Relaxed structures: BaZrO3

Superlattices of BaZrO3 and SrZrO3 were built with (110) interfaces. Each has n planes of Ba and then n of Sr, and n was varied. Each stands free: its atoms and lattice relaxed, so the two kinds of layer share one in-plane lattice. The two pure crystals are given unstrained, in the same structure.

BaSrZr2O6 (P4/mmm), 1 + 1 superlattice, unstable to distortion according to a learned potential, relaxed in PBE (Quantum ESPRESSO):
{"group": "P4/mmm", "cell": {"a": 5.943, "c": 4.2}, "sites": [["Ba", "1d", 0.5, 0.5, 0.5], ["O", "2e", 0, 0.5, 0.5], ["O", "4j", 0.2471, 0.2471, 0], ["Sr", "1b", 0, 0, 0.5], ["Zr", "2f", 0, 0.5, 0]]}
